Crystal record: LaScAl2N4 (R-3m)

LaScAl2N4 was derived from YScAl2N4 (R-3m; itself made from ScN by substitution) by replacing Y by La.

We optimised the atoms and lattice with plane-wave PBEsol in VASP, keeping the symmetry. For comparison we relaxed it with the machine-learned potential PET-OMat-S.

Computing times, on virtual CPUs of a shared server
Method | k-points | One run
PBEsol (VASP) | 14×14×14 | 3.1 min on 4 CPUs
PET-OMat-S | n/a | under 1 s on 1 CPU
One run is the wall time to compute the 8-atom cell from scratch, at fixed geometry with those k-points, plus any analysis of its bands, orbitals and charges, which differs between methods.

A machine-learned potential finds that this structure, once disturbed, distorts and gains at least 43 meV per atom. The density of states is a broadened average over interpolated bands, and can be 20% or more from the value at the Fermi level itself. The orbitals' densities at the program's own Fermi level add up to more than the PBEsol density of states. Two such values in three are over 10% too low, and some by half.

The crystal is trigonal (R-3m). Its primitive cell in JSON:
{"lattice_angstrom": [[-3.1531, 0.0, 0.0], [1.5766, -2.7307, 0.0], [0.0, -1.8204, 10.3511]], "species": ["N", "N", "N", "N", "Al", "Al", "Sc", "La"], "fractional": [[0.6126, 0.2252, 0.1622], [0.3874, 0.7748, 0.8378], [0.1252, 0.2505, 0.6243], [0.8748, 0.7495, 0.3757], [0.2445, 0.4891, 0.2664], [0.7555, 0.5109, 0.7336], [0.5, 0.0, 0.5], [0.0, 0.0, 0.0]]}

Method | Formation energy (eV/atom) | Volume per atom (Å³) | Bulk modulus (GPa) | Density of states at E_F (states/eV per atom)
PBEsol | −1.289 | 11.14 | n/a | 0.09
PET-OMat-S | −1.185 | 11.41 | 173 | n/a

It has no band gap in PBEsol, and the states at the Fermi level are mainly N p and La d.

At 0 K, PET-OMat-S finds it unstable, with imaginary vibration in a supercell of 32 atoms (down to 53i cm⁻¹).